Relaxed structures: CsBiZr2O6

In CsBiZr2O6, every Cs atom was replaced by Li, Na or Rb. Each began in the structure of CsBiZr2O6, and the atoms and the lattice relaxed within its symmetry.

RbBiZr2O6 (P4/mmm), held on the lattice of CsBiZr2O6, relaxed in PBE (VASP):
{"group": "P4/mmm", "cell": {"a": 4.215, "c": 8.341}, "sites": [["Bi", "1c", 0.5, 0.5, 0], ["O", "1a", 0, 0, 0], ["O", "1b", 0, 0, 0.5], ["O", "4i", 0, 0.5, 0.2157], ["Rb", "1d", 0.5, 0.5, 0.5], ["Zr", "2g", 0, 0, 0.2478]]}
